Relaxed structures: SnGe3Te4

In SnGe3Te4, a fraction x of the Sn atoms was replaced by Pb. Every composition used one cell of 16 atoms with 2 of these sites, and the atoms and the lattice relaxed.

SnPbGe6Te8 (Cm), relaxed in PBEsol (GPAW):
{"group": "Cm", "cell": {"a": 28.001, "b": 4.227, "c": 7.447, "beta": 94.25}, "sites": [["Ge", "2a", 0.1295, 0.5, 0.8751], ["Ge", "2a", 0.1306, 0, 0.3782], ["Ge", "2a", 0.2495, 0.5, 0.2464], ["Ge", "2a", 0.25, 0, 0.7462], ["Ge", "2a", 0.369, 0.5, 0.6246], ["Ge", "2a", 0.3698, 0, 0.1227], ["Pb", "2a", 0.4996, 0.5, 0.0079], ["Sn", "2a", 0.4994, 0, 0.5089], ["Te", "2a", 0.0737, 0, 0.714], ["Te", "2a", 0.0738, 0.5, 0.2227], ["Te", "2a", 0.1929, 0, 0.0897], ["Te", "2a", 0.1931, 0.5, 0.5913], ["Te", "2a", 0.3128, 0, 0.4628], ["Te", "2a", 0.3132, 0.5, 0.9649], ["Te", "2a", 0.4311, 0, 0.8329], ["Te", "2a", 0.4331, 0.5, 0.3427]]}

PbGe3Te4 (Cm), relaxed in r2SCAN (VASP):
{"group": "Cm", "cell": {"a": 7.884, "b": 4.278, "c": 14.53, "beta": 102.76}, "sites": [["Ge", "2a", 0.0182, 0.5, 0.4988], ["Ge", "2a", 0.2586, 0, 0.737], ["Ge", "2a", 0.2668, 0.5, 0.2608], ["Pb", "2a", 0.4891, 0.5, 0.998], ["Te", "2a", 0.0832, 0.5, 0.8644], ["Te", "2a", 0.0947, 0, 0.3868], ["Te", "2a", 0.3412, 0.5, 0.6262], ["Te", "2a", 0.3432, 0, 0.1491]]}

PbGe3Te4 (Cm), relaxed in PBEsol (GPAW):
{"group": "Cm", "cell": {"a": 7.45, "b": 4.236, "c": 14.292, "beta": 100.75}, "sites": [["Ge", "2a", 0.0036, 0.5, 0.4998], ["Ge", "2a", 0.2445, 0, 0.7373], ["Ge", "2a", 0.2533, 0.5, 0.2623], ["Pb", "2a", 0.4903, 0.5, 0.9988], ["Te", "2a", 0.0937, 0.5, 0.8605], ["Te", "2a", 0.1033, 0, 0.3868], ["Te", "2a", 0.3494, 0.5, 0.6249], ["Te", "2a", 0.3569, 0, 0.1506]]}
